Relaxed structures: Sb2O3

Hydrostatic pressure was applied to Sb2O3. The atoms and the lattice relaxed at each pressure.

Sb2O3 (P21/m), at 2 GPa, relaxed in r2SCAN+D3(BJ) (VASP):
{"group": "P2_1/m", "cell": {"a": 6.718, "b": 7.396, "c": 6.805, "beta": 106.63}, "sites": [["O", "2e", 0.0582, 0.75, 0.6015], ["O", "2e", 0.3029, 0.25, 0.9877], ["O", "4f", 0.0671, 0.5546, 0.2215], ["O", "4f", 0.3129, 0.0497, 0.6264], ["Sb", "2e", 0.2264, 0.75, 0.4056], ["Sb", "2e", 0.2461, 0.25, 0.4196], ["Sb", "4f", 0.2352, 0.0033, 0.8824]]}

Sb2O3 (P21/m), at 2 GPa, relaxed in rev-vdW-DF2 (VASP):
{"group": "P2_1/m", "cell": {"a": 6.74, "b": 7.4, "c": 6.812, "beta": 106.6}, "sites": [["O", "2e", 0.0599, 0.75, 0.6067], ["O", "2e", 0.3037, 0.25, 0.9953], ["O", "4f", 0.0725, 0.5527, 0.2193], ["O", "4f", 0.3184, 0.0473, 0.6281], ["Sb", "2e", 0.2319, 0.75, 0.41], ["Sb", "2e", 0.2479, 0.25, 0.4164], ["Sb", "4f", 0.2338, 0.0005, 0.8851]]}

Sb2O3 (P21/m), at 4 GPa, relaxed in r2SCAN+D3(BJ) (VASP):
{"group": "P2_1/m", "cell": {"a": 6.609, "b": 7.291, "c": 6.701, "beta": 106.73}, "sites": [["O", "2e", 0.0584, 0.75, 0.6027], ["O", "2e", 0.3051, 0.25, 0.9917], ["O", "4f", 0.0692, 0.5523, 0.2185], ["O", "4f", 0.3182, 0.0465, 0.6278], ["Sb", "2e", 0.2319, 0.75, 0.4069], ["Sb", "2e", 0.2508, 0.25, 0.4171], ["Sb", "4f", 0.238, 0.501, 0.8873]]}

Sb2O3 (P21/m), at 4 GPa, relaxed in rev-vdW-DF2 (VASP):
{"group": "P2_1/m", "cell": {"a": 6.649, "b": 7.297, "c": 6.709, "beta": 107.05}, "sites": [["O", "2e", 0.0607, 0.75, 0.608], ["O", "2e", 0.3075, 0.25, 0.0011], ["O", "4f", 0.0735, 0.5506, 0.217], ["O", "4f", 0.3245, 0.0444, 0.6314], ["Sb", "2e", 0.2375, 0.75, 0.4123], ["Sb", "2e", 0.2514, 0.25, 0.4146], ["Sb", "4f", 0.2373, 0.5038, 0.8913]]}

Sb2O3 (P21/m), at 6 GPa, relaxed in r2SCAN+D3(BJ) (VASP):
{"group": "P2_1/m", "cell": {"a": 6.525, "b": 7.211, "c": 6.623, "beta": 106.6}, "sites": [["O", "2e", 0.0581, 0.75, 0.603], ["O", "2e", 0.3059, 0.25, 0.9932], ["O", "4f", 0.0707, 0.5502, 0.2162], ["O", "4f", 0.3219, 0.0438, 0.6279], ["Sb", "2e", 0.2359, 0.75, 0.4071], ["Sb", "2e", 0.2544, 0.25, 0.4145], ["Sb", "4f", 0.24, 0.5045, 0.8904]]}

Sb2O3 (P21/m), at 6 GPa, relaxed in rev-vdW-DF2 (VASP):
{"group": "P2_1/m", "cell": {"a": 6.583, "b": 7.219, "c": 6.632, "beta": 107.26}, "sites": [["O", "2e", 0.0611, 0.75, 0.6084], ["O", "2e", 0.31, 0.25, 0.0044], ["O", "4f", 0.0741, 0.549, 0.2154], ["O", "4f", 0.329, 0.042, 0.6332], ["Sb", "2e", 0.2416, 0.75, 0.4135], ["Sb", "2e", 0.2537, 0.25, 0.4127], ["Sb", "4f", 0.2397, 0.5071, 0.8953]]}

Sb2O3 (P21/m), at 8 GPa, relaxed in r2SCAN+D3(BJ) (VASP):
{"group": "P2_1/m", "cell": {"a": 6.46, "b": 7.146, "c": 6.559, "beta": 106.52}, "sites": [["O", "2e", 0.0578, 0.75, 0.603], ["O", "2e", 0.3062, 0.25, 0.9943], ["O", "4f", 0.0718, 0.5485, 0.2145], ["O", "4f", 0.3248, 0.0417, 0.6281], ["Sb", "2e", 0.2391, 0.75, 0.4073], ["Sb", "2e", 0.257, 0.25, 0.4124], ["Sb", "4f", 0.2416, 0.5073, 0.8929]]}

Sb2O3 (P21/m), at 8 GPa, relaxed in rev-vdW-DF2 (VASP):
{"group": "P2_1/m", "cell": {"a": 6.533, "b": 7.155, "c": 6.568, "beta": 107.51}, "sites": [["O", "2e", 0.0615, 0.75, 0.6086], ["O", "2e", 0.3124, 0.25, 0.0073], ["O", "4f", 0.0744, 0.5477, 0.2143], ["O", "4f", 0.3329, 0.0401, 0.6352], ["Sb", "2e", 0.2452, 0.75, 0.4148], ["Sb", "2e", 0.2552, 0.25, 0.4114], ["Sb", "4f", 0.2417, 0.5098, 0.8989]]}
